Computed properties of MgLaAgPb2 (I-4m2)

MgLaAgPb2 was built from MgLaAgSi2 (I-4m2) by replacing Si by Pb.

Method
We optimised the atoms and lattice with plane-wave r2SCAN in VASP, keeping the symmetry. For comparison we relaxed it with the hybrid HSE06 (VASP), PBEsol (VASP) and the machine-learned potential PET-MAD-S 1.6.

Computing times, on virtual CPUs of a shared Intel Xeon server
Method | k-points | One run
r2SCAN (VASP) | 9×9×9 | not given
r2SCAN (GPAW) | 9×9×9 | 4.6 min on 8 CPUs
PBEsol (VASP) | 9×9×9 | not given
r2SCAN-L (VASP) | 9×9×9 | not given
TPSS (VASP) | 9×9×9 | not given
HSE06 (VASP) | 8×8×8 | not given
PET-MAD-S 1.6 | n/a | 1.5 s on 1 CPU
One run is the wall time to compute the 5-atom cell from scratch, at fixed geometry with those k-points, plus any analysis of its bands, orbitals and charges, which differs between methods. HSE06 (VASP) takes its exact exchange from every second k-point along each axis.

A machine-learned potential finds that this structure, once disturbed, distorts and gains at least 14 meV per atom. HSE06 tends to make a metal's bands too wide and its moments too large, so a GGA is often nearer to measurement. The density of states is a broadened average over interpolated bands, and can be 20% or more from the value at the Fermi level itself.

Structure
The crystal is tetragonal (I-4m2). Its primitive cell in POSCAR format:
MgLaAgPb2
1.0
-4.5381 0 0
0 4.5381 0
2.269 -2.269 -6.5929
Mg Pb Ag La
1 2 1 1
Direct
0.25 0.75 0.5
0.6137 0.6137 0.2273
0.3863 0.3863 0.7727
0.75 0.25 0.5
0 0 0

Properties
Property | Method and value
Formation energy (eV/atom) | r2SCAN gives −0.375, HSE06 gives −0.377, PBEsol gives −0.296, PET-MAD-S 1.6 gives −0.391
Volume per atom (Å³) | r2SCAN gives 27.15, HSE06 gives 27.21, PBEsol gives 26.28, PET-MAD-S 1.6 gives 26.74
Density of states at E_F (states/eV per atom) | r2SCAN gives 0.59, HSE06 gives 0.48, PBEsol gives 0.59

It has no band gap in r2SCAN. It has none in HSE06 either.

Stability
At 0 K, PET-MAD-S 1.6 finds a vibration that is very soft or unstable.